Relaxed structures: CdSnWO6

Films of CdSnWO6 with (100) faces were cut to different thicknesses. Each has the bulk's composition, and bare surfaces. The in-plane lattice was held at the bulk's, and all atoms relaxed.

CdSnWO6 (P42nm), relaxed in PBEsol:
{"group": "P4_2nm", "cell": {"a": 4.843, "c": 9.51}, "sites": [["Cd", "2a", 0, 0, 0.0004], ["O", "4c", 0.1774, 0.1774, 0.5067], ["O", "4c", 0.2032, 0.2032, 0.8025], ["O", "4c", 0.2193, 0.2193, 0.1798], ["Sn", "2a", 0, 0, 0.3299], ["W", "2a", 0, 0, 0.6687]]}

CdSnWO6 (P42nm), relaxed in r2SCAN+rVV10:
{"group": "P4_2nm", "cell": {"a": 4.824, "c": 9.506}, "sites": [["Cd", "2a", 0, 0, 0], ["O", "4c", 0.1774, 0.1774, 0.5062], ["O", "4c", 0.2036, 0.2036, 0.8028], ["O", "4c", 0.2194, 0.2194, 0.1804], ["Sn", "2a", 0, 0, 0.33], ["W", "2a", 0, 0, 0.6683]]}

The (100) surface of CdSnWO6 (P42nm), 4.8 Å film, relaxed in HSE06:
18
Lattice="4.8383 0 0 0 9.4947 0 0 0 17.5458" pbc="T T F"
O 0.673 7.516 6.247
O 0.777 1.97 6.642
O 0.916 4.587 6.863
Cd 0.787 9.399 6.991
Sn 0.141 6.303 7.621
W 0.198 3.174 7.811
O 3.55 2.174 8.282
O 3.573 7.762 8.256
O 3.901 4.807 8.43
O 1.482 0.059 9.116
O 1.154 3.015 9.29
O 1.131 6.921 9.263
W 2.617 7.921 9.735
Sn 2.56 1.556 9.925
Cd 3.206 4.652 10.555
O 3.335 9.335 10.683
O 3.196 6.717 10.904
O 3.092 2.768 11.299

The (100) surface of CdSnWO6 (P42nm), 4.8 Å film, relaxed in PBEsol:
18
Lattice="4.8431 0 0 0 9.5104 0 0 0 17.5458" pbc="T T F"
O 0.7 7.534 6.225
O 0.818 1.941 6.684
O 0.919 4.585 6.847
Cd 0.763 9.392 7.048
Sn 0.131 6.316 7.603
W 0.206 3.177 7.822
O 3.578 7.819 8.218
O 3.544 2.191 8.287
O 3.872 4.815 8.396
O 1.45 0.06 9.15
O 1.156 3.063 9.328
O 1.123 6.946 9.258
W 2.627 7.932 9.724
Sn 2.553 1.561 9.943
Cd 3.184 4.637 10.498
O 3.34 9.34 10.699
O 3.239 6.696 10.862
O 3.121 2.779 11.321

The (100) surface of CdSnWO6 (P42nm), 4.8 Å film, relaxed in r2SCAN:
18
Lattice="4.8402 0 0 0 9.5204 0 0 0 17.5458" pbc="T T F"
O 0.692 7.539 6.233
O 0.806 1.962 6.673
O 0.938 4.595 6.867
Cd 0.717 9.411 7.049
Sn 0.134 6.319 7.601
W 0.21 3.184 7.823
O 3.588 7.82 8.226
O 3.561 2.172 8.3
O 3.874 4.821 8.395
O 1.454 0.061 9.151
O 1.141 6.932 9.246
O 1.168 3.059 9.32
W 2.63 7.944 9.723
Sn 2.554 1.558 9.945
Cd 3.137 4.651 10.497
O 3.358 9.355 10.679
O 3.226 6.722 10.873
O 3.112 2.779 11.313

The (100) surface of CdSnWO6 (P42nm), 4.8 Å film, relaxed in r2SCAN+rVV10:
18
Lattice="4.8239 0 0 0 9.5059 0 0 0 17.5458" pbc="T T F"
O 0.702 7.533 6.238
O 0.814 1.957 6.686
O 0.956 4.587 6.883
Cd 0.692 9.395 7.078
Sn 0.135 6.309 7.596
W 0.212 3.179 7.83
O 3.571 7.815 8.21
O 3.545 2.161 8.299
O 3.846 4.812 8.372
O 1.434 0.059 9.174
O 1.133 6.914 9.247
O 1.159 3.062 9.336
W 2.623 7.932 9.716
Sn 2.547 1.556 9.95
Cd 3.104 4.642 10.468
O 3.368 9.34 10.663
O 3.226 6.71 10.86
O 3.114 2.78 11.308

The (100) surface of CdSnWO6 (P42nm), 7.3 Å film, relaxed in HSE06:
27
Lattice="4.8383 0 0 0 9.4947 0 0 0 19.9674" pbc="T T F"
O 0.341 7.603 6.241
O 0.475 1.966 6.452
O 0.79 4.615 6.816
Cd 0.279 9.424 7.194
Sn 4.776 6.342 7.608
W 0.1 3.167 7.685
O 3.731 4.717 8.263
O 3.643 2.009 8.441
O 3.607 7.769 8.55
O 1.285 3.024 9.021
O 1.319 6.661 9.068
O 1.515 9.454 9.125
Sn 2.419 1.557 9.984
Cd 2.419 4.835 9.984
W 2.419 7.927 9.984
O 3.323 9.454 10.843
O 3.554 3.024 10.947
O 3.519 6.661 10.899
O 1.231 7.769 11.418
O 1.195 2.009 11.527
O 1.107 4.717 11.704
W 4.738 3.167 12.282
Sn 0.063 6.342 12.359
Cd 4.559 9.424 12.773
O 4.048 4.615 13.152
O 4.363 1.966 13.516
O 4.497 7.603 13.727

The (100) surface of CdSnWO6 (P42nm), 7.3 Å film, relaxed in PBEsol:
27
Lattice="4.8431 0 0 0 9.5104 0 0 0 19.9674" pbc="T T F"
O 0.391 7.641 6.246
O 0.494 1.942 6.456
O 0.781 4.62 6.798
Cd 0.2 9.437 7.272
Sn 4.768 6.358 7.597
W 0.101 3.163 7.68
O 3.713 4.718 8.261
O 3.638 1.988 8.42
O 3.604 7.824 8.51
O 1.282 3.041 9.035
O 1.305 6.671 9.091
O 1.486 9.463 9.145
Sn 2.422 1.556 9.984
Cd 2.422 4.841 9.984
W 2.422 7.937 9.984
O 3.358 9.463 10.822
O 3.561 3.041 10.932
O 3.538 6.671 10.877
O 1.205 1.988 11.547
O 1.239 7.824 11.458
O 1.131 4.718 11.707
W 4.742 3.163 12.287
Sn 0.075 6.358 12.37
Cd 4.643 9.437 12.696
O 4.062 4.62 13.17
O 4.349 1.942 13.511
O 4.452 7.641 13.721

The (100) surface of CdSnWO6 (P42nm), 7.3 Å film, relaxed in r2SCAN:
27
Lattice="4.8402 0 0 0 9.5204 0 0 0 19.9674" pbc="T T F"
O 0.39 7.693 6.29
O 0.471 1.987 6.437
O 0.836 4.637 6.826
Cd 0.052 9.483 7.335
Sn 4.791 6.366 7.595
W 0.121 3.182 7.677
O 3.726 4.715 8.24
O 3.671 1.936 8.427
O 3.586 7.796 8.511
O 1.302 3.029 9.032
O 1.299 6.66 9.102
O 1.479 9.463 9.154
Sn 2.42 1.546 9.984
Cd 2.42 4.84 9.984
W 2.42 7.944 9.984
O 3.361 9.463 10.813
O 3.538 3.029 10.935
O 3.541 6.66 10.865
O 1.169 1.936 11.54
O 1.254 7.796 11.456
O 1.114 4.715 11.728
W 4.719 3.182 12.29
Sn 0.049 6.366 12.373
Cd 4.788 9.483 12.632
O 4.005 4.637 13.142
O 4.369 1.987 13.531
O 4.45 7.693 13.677

The (100) surface of CdSnWO6 (P42nm), 7.3 Å film, relaxed in r2SCAN+rVV10:
27
Lattice="4.8239 0 0 0 9.5059 0 0 0 19.9674" pbc="T T F"
O 0.416 7.697 6.314
O 0.486 1.991 6.448
O 0.855 4.634 6.847
Cd 0.02 9.477 7.364
Sn 4.777 6.359 7.598
W 0.122 3.181 7.685
O 3.701 4.704 8.226
O 3.647 1.915 8.412
O 3.548 7.779 8.49
O 1.283 3.024 9.058
O 1.273 6.644 9.128
O 1.453 9.444 9.173
Sn 2.412 1.54 9.984
Cd 2.412 4.832 9.984
W 2.412 7.93 9.984
O 3.551 6.644 10.84
O 3.371 9.444 10.795
O 3.541 3.024 10.909
O 1.276 7.779 11.477
O 1.177 1.915 11.556
O 1.123 4.704 11.741
W 4.702 3.181 12.282
Sn 0.047 6.359 12.37
Cd 4.804 9.477 12.603
O 3.969 4.634 13.121
O 4.338 1.991 13.52
O 4.408 7.697 13.653

The (100) surface of CdSnWO6 (P42nm), 9.7 Å film, relaxed in HSE06:
36
Lattice="4.8383 0 0 0 9.4947 0 0 0 22.389" pbc="T T F"
O 0.394 7.707 6.331
O 0.572 2.017 6.386
O 0.935 4.643 6.793
Cd 0.137 0.004 7.36
W 0.256 3.178 7.649
Sn 0.045 6.33 7.59
O 3.848 4.688 8.229
O 3.841 1.887 8.41
O 3.677 7.727 8.598
O 1.475 3.001 8.944
O 1.384 6.62 9.095
O 1.611 9.443 9.165
Sn 2.588 1.581 9.996
Cd 2.588 4.788 10.038
W 2.469 7.896 9.97
O 3.372 9.416 10.853
O 3.59 3.04 10.971
O 3.506 6.672 10.988
O 1.087 1.924 11.401
O 1.17 7.787 11.418
O 0.953 4.669 11.536
Cd 0.168 0.04 12.351
W 0.049 3.149 12.419
Sn 0.168 6.329 12.393
O 4.031 4.696 13.224
O 3.803 1.873 13.294
O 3.894 7.748 13.445
O 1.258 2.979 13.791
O 1.422 6.634 13.979
O 1.429 9.435 14.16
W 2.675 7.925 14.74
Sn 2.464 1.582 14.799
Cd 2.556 4.751 15.029
O 3.354 9.39 15.596
O 2.992 6.765 16.003
O 2.813 2.959 16.058

The (100) surface of CdSnWO6 (P42nm), 9.7 Å film, relaxed in PBEsol:
36
Lattice="4.8431 0 0 0 9.5104 0 0 0 22.389" pbc="T T F"
O 0.446 7.741 6.332
O 0.593 1.996 6.382
O 0.928 4.65 6.776
Cd 0.123 9.509 7.401
W 0.257 3.175 7.642
Sn 0.028 6.347 7.583
O 3.825 4.684 8.217
O 3.836 1.871 8.388
O 3.661 7.759 8.559
O 1.474 3.015 8.956
O 1.363 6.625 9.117
O 1.595 9.458 9.182
Sn 2.599 1.583 9.999
Cd 2.581 4.802 10.02
W 2.464 7.908 9.974
O 3.408 9.426 10.849
O 3.611 3.068 10.942
O 3.53 6.68 10.97
O 1.109 1.925 11.419
O 1.19 7.823 11.447
O 0.987 4.671 11.54
Cd 0.16 0.047 12.369
W 0.043 3.153 12.415
Sn 0.177 6.338 12.39
O 4.017 4.703 13.207
O 3.785 1.87 13.272
O 3.896 7.77 13.433
O 1.239 3.004 13.83
O 1.414 6.626 14.001
O 1.404 9.44 14.172
W 2.679 7.93 14.747
Sn 2.449 1.591 14.806
Cd 2.544 4.754 14.988
O 3.349 9.406 15.613
O 3.014 6.752 16.007
O 2.868 2.986 16.057

The (100) surface of CdSnWO6 (P42nm), 9.7 Å film, relaxed in r2SCAN:
36
Lattice="4.8402 0 0 0 9.5204 0 0 0 22.389" pbc="T T F"
O 0.452 7.744 6.345
O 0.591 2.018 6.388
O 0.954 4.661 6.798
Cd 0.083 0.002 7.398
W 0.262 3.188 7.646
Sn 0.04 6.352 7.586
O 3.833 4.696 8.213
O 3.833 1.872 8.394
O 3.654 7.754 8.562
O 1.468 3.014 8.966
O 1.363 6.628 9.12
O 1.59 9.468 9.181
Sn 2.59 1.583 9.997
Cd 2.583 4.804 10.025
W 2.462 7.919 9.974
O 3.4 9.44 10.842
O 3.612 3.057 10.943
O 3.531 6.684 10.966
O 1.111 1.923 11.423
O 1.192 7.817 11.446
O 0.98 4.68 11.547
Cd 0.163 0.043 12.364
W 0.042 3.159 12.415
Sn 0.17 6.344 12.392
O 4.01 4.708 13.208
O 3.783 1.867 13.269
O 3.888 7.774 13.423
O 1.234 2.994 13.827
O 1.413 6.633 13.995
O 1.413 9.456 14.176
W 2.682 7.949 14.743
Sn 2.46 1.592 14.803
Cd 2.504 4.762 14.991
O 3.374 9.421 15.592
O 2.872 2.984 16.044
O 3.011 6.778 16.001

The (100) surface of CdSnWO6 (P42nm), 9.7 Å film, relaxed in r2SCAN+rVV10:
36
Lattice="4.8239 0 0 0 9.5059 0 0 0 22.389" pbc="T T F"
O 0.607 2.016 6.405
O 0.48 7.741 6.37
O 0.97 4.657 6.82
Cd 0.066 0.003 7.421
Sn 0.04 6.344 7.594
W 0.262 3.186 7.657
O 3.808 4.686 8.204
O 3.808 1.861 8.386
O 3.615 7.738 8.544
O 1.45 3.011 8.993
O 1.333 6.613 9.151
O 1.567 9.453 9.201
Sn 2.583 1.579 10
Cd 2.576 4.799 10.024
W 2.45 7.907 9.978
O 3.407 9.423 10.83
O 3.619 3.055 10.922
O 3.537 6.671 10.95
O 1.125 1.918 11.439
O 1.207 7.808 11.467
O 0.995 4.67 11.559
Cd 0.164 0.046 12.365
W 0.038 3.154 12.411
Sn 0.171 6.332 12.389
O 3.745 1.86 13.238
O 3.979 4.7 13.188
O 3.862 7.764 13.396
O 1.203 2.985 13.845
O 1.396 6.614 14.003
O 1.396 9.439 14.185
W 2.674 7.939 14.732
Sn 2.452 1.591 14.795
Cd 2.478 4.756 14.968
O 3.382 9.41 15.569
O 2.892 2.988 16.019
O 3.019 6.769 15.984
